Relaxed structures: SiGe

Films of SiGe with (001) faces were cut to different thicknesses. Hydrogen caps every broken bond. The in-plane lattice was held at the bulk's, and all atoms relaxed.

SiGe (P4122), relaxed in PBEsol (our DFT code):
{"group": "P4_122", "cell": {"a": 5.542, "c": 5.544}, "sites": [["Ge", "4b", 0.2442, 0.5, 0.25], ["Si", "4a", 0, 0.2446, 0]]}

SiGe (P4122), relaxed in WC (GPAW):
{"group": "P4_122", "cell": {"a": 5.554, "c": 5.556}, "sites": [["Ge", "4b", 0.2443, 0.5, 0.25], ["Si", "4a", 0, 0.2441, 0]]}

SiGe (P4122), relaxed in GAM (VASP):
{"group": "P4_122", "cell": {"a": 5.612, "c": 5.606}, "sites": [["Ge", "4b", 0.2416, 0.5, 0.25], ["Si", "4a", 0, 0.2414, 0]]}

SiGe (P4122), relaxed in LDA (CP2K):
{"group": "P4_122", "cell": {"a": 5.482, "c": 5.485}, "sites": [["Ge", "4b", 0.2452, 0.5, 0.25], ["Si", "4a", 0, 0.2453, 0]]}

The (001) surface of SiGe (P4122), 4.2 Å film, hydrogen-capped, relaxed in PBEsol (our DFT code):
14
Lattice="5.5424 0 0 0 5.5424 0 0 0 17.5746" pbc="T T F"
H 3.573 0.504 6.464
H 1.903 2.234 6.489
H 0.864 3.388 6.513
H 4.728 5.01 6.538
Ge 2.752 1.369 7.419
Si 0.025 4.185 7.448
Si 1.371 0 8.787
Ge 4.194 2.771 8.787
Si 0.025 1.358 10.126
Ge 2.752 4.174 10.155
H 4.728 0.533 11.036
H 0.864 2.155 11.062
H 1.903 3.308 11.086
H 3.573 5.038 11.111

The (001) surface of SiGe (P4122), 6.9 Å film, hydrogen-capped, relaxed in PBEsol (our DFT code):
18
Lattice="5.5424 0 0 0 5.5424 0 0 0 20.3469" pbc="T T F"
H 2.548 1.818 6.061
H 5.39 4.673 6.126
H 4.03 0.277 7.301
H 1.344 3.231 7.304
Ge 2.965 1.397 7.484
Si 0.252 4.249 7.508
Si 1.315 0.325 8.817
Ge 4.149 3.078 8.77
Si 0 1.72 10.173
Ge 2.771 4.522 10.173
Si 4.227 0.325 11.53
Ge 1.394 3.078 11.577
Si 5.291 4.249 12.839
Ge 2.577 1.397 12.863
H 1.512 0.277 13.045
H 4.199 3.231 13.043
H 0.152 4.673 14.221
H 2.995 1.818 14.286

The (001) surface of SiGe (P4122), 6.9 Å film, hydrogen-capped, relaxed in GAM (VASP):
18
Lattice="5.6119 0 0 0 5.6119 0 0 0 20.3469" pbc="T T F"
H 2.354 1.908 6.06
H 5.396 4.818 6.174
H 3.881 0.27 6.993
H 1.338 3.377 7.154
Ge 2.913 1.389 7.395
Si 0.253 4.312 7.479
Ge 4.238 3.031 8.727
Si 1.333 0.271 8.821
Si 0 1.64 10.173
Ge 2.806 4.501 10.173
Si 4.279 0.271 11.526
Ge 1.374 3.031 11.62
Si 5.359 4.312 12.868
Ge 2.699 1.389 12.951
H 4.274 3.377 13.193
H 1.731 0.27 13.354
H 0.216 4.818 14.173
H 3.258 1.908 14.287

The (001) surface of SiGe (P4122), 6.9 Å film, hydrogen-capped, relaxed in r2SCAN (GPAW):
18
Lattice="5.5572 0 0 0 5.5572 0 0 0 20.3469" pbc="T T F"
H 2.516 1.849 6.06
H 5.389 4.686 6.134
H 4.003 0.297 7.227
H 1.322 3.256 7.269
Ge 2.958 1.408 7.466
Si 0.247 4.255 7.495
Si 1.326 0.307 8.811
Ge 4.167 3.067 8.766
Si 0 1.695 10.173
Ge 2.779 4.507 10.173
Si 4.231 0.307 11.536
Ge 1.39 3.067 11.581
Ge 2.599 1.408 12.881
Si 5.31 4.255 12.852
H 1.554 0.297 13.12
H 4.235 3.256 13.078
H 0.168 4.686 14.213
H 3.041 1.849 14.287

The (001) surface of SiGe (P4122), 6.9 Å film, hydrogen-capped, relaxed in LDA (CP2K):
18
Lattice="5.482 0 0 0 5.482 0 0 0 20.3469" pbc="T T F"
H 2.491 1.826 6.133
H 5.289 4.642 6.179
H 3.983 0.287 7.291
H 1.306 3.19 7.282
Ge 2.936 1.377 7.506
Si 0.236 4.195 7.531
Si 1.31 0.309 8.829
Ge 4.1 3.029 8.787
Si 0 1.688 10.173
Ge 2.741 4.451 10.173
Si 4.172 0.309 11.518
Ge 1.382 3.029 11.56
Ge 2.546 1.377 12.841
Si 5.246 4.195 12.816
H 1.499 0.287 13.056
H 4.176 3.19 13.065
H 2.991 1.826 14.214
H 0.193 4.642 14.168

The (001) surface of SiGe (P4122), 9.7 Å film, hydrogen-capped, relaxed in PBEsol (our DFT code):
22
Lattice="5.5424 0 0 0 5.5424 0 0 0 23.1192" pbc="T T F"
H 1.86 2.18 6.444
H 3.487 0.398 6.48
H 0.956 3.476 6.531
H 4.766 5.048 6.577
Ge 2.704 1.337 7.402
Si 0.061 4.203 7.474
Ge 4.193 2.739 8.737
Si 1.359 0.021 8.851
Si 5.529 1.365 10.19
Ge 2.796 4.174 10.165
Si 4.188 0 11.56
Ge 1.36 2.771 11.56
Si 5.529 4.177 12.929
Ge 2.796 1.368 12.954
Si 1.359 5.521 14.268
Ge 4.193 2.803 14.382
Si 0.061 1.34 15.645
Ge 2.704 4.205 15.717
H 4.766 0.494 16.542
H 0.956 2.067 16.589
H 3.487 5.144 16.64
H 1.86 3.363 16.675

The (001) surface of SiGe (P4122), 9.7 Å film, hydrogen-capped, relaxed in r2SCAN (GPAW):
22
Lattice="5.5572 0 0 0 5.5572 0 0 0 23.1192" pbc="T T F"
H 1.858 2.159 6.433
H 3.465 0.4 6.458
H 0.957 3.516 6.524
H 4.807 5.067 6.576
Ge 2.709 1.338 7.395
Si 0.066 4.222 7.463
Ge 4.205 2.749 8.723
Si 1.364 0.019 8.85
Si 5.545 1.369 10.185
Ge 2.806 4.183 10.162
Si 4.201 0 11.56
Ge 1.368 2.779 11.56
Si 5.545 4.188 12.934
Ge 2.806 1.375 12.957
Si 1.364 5.538 14.269
Ge 4.205 2.808 14.396
Si 0.066 1.335 15.656
Ge 2.709 4.22 15.724
H 4.807 0.49 16.544
H 0.957 2.041 16.595
H 1.858 3.399 16.687
H 3.465 5.157 16.662

The (001) surface of SiGe (P4122), 9.7 Å film, hydrogen-capped, relaxed in LDA (CP2K):
22
Lattice="5.482 0 0 0 5.482 0 0 0 23.1192" pbc="T T F"
H 1.847 2.19 6.543
H 3.485 0.42 6.561
H 0.921 3.41 6.57
H 4.689 4.982 6.619
Ge 2.687 1.335 7.456
Si 0.047 4.149 7.511
Ge 4.144 2.713 8.781
Si 1.348 0.018 8.868
Si 5.474 1.351 10.205
Ge 2.762 4.128 10.18
Si 4.138 0 11.56
Ge 1.354 2.741 11.56
Ge 2.762 1.354 12.939
Si 5.474 4.131 12.914
Ge 4.144 2.769 14.338
Si 1.348 5.464 14.251
Si 0.047 1.333 15.608
Ge 2.687 4.147 15.664
H 4.689 0.5 16.5
H 0.921 2.072 16.55
H 1.847 3.292 16.577
H 3.485 5.062 16.558

The (001) surface of SiGe (P4122), 12.5 Å film, hydrogen-capped, relaxed in PBEsol (our DFT code):
26
Lattice="5.5424 0 0 0 5.5424 0 0 0 25.8915" pbc="T T F"
H 1.857 2.131 6.413
H 3.483 0.345 6.519
H 4.82 5.052 6.545
H 1.016 3.481 6.584
Ge 2.698 1.319 7.403
Si 0.08 4.214 7.484
Ge 4.183 2.749 8.715
Si 1.349 0.04 8.88
Si 5.51 1.395 10.198
Ge 2.799 4.176 10.162
Si 4.185 0.005 11.558
Ge 1.355 2.792 11.567
Ge 2.771 1.35 12.946
Si 0 4.213 12.946
Si 1.357 0.005 14.334
Ge 4.187 2.792 14.324
Si 0.032 1.395 15.694
Ge 2.743 4.176 15.729
Si 4.193 0.04 17.012
Ge 1.36 2.749 17.176
Si 5.462 4.214 18.408
Ge 2.845 1.319 18.489
H 4.526 3.481 19.307
H 0.722 5.052 19.346
H 2.06 0.345 19.373
H 3.685 2.131 19.479
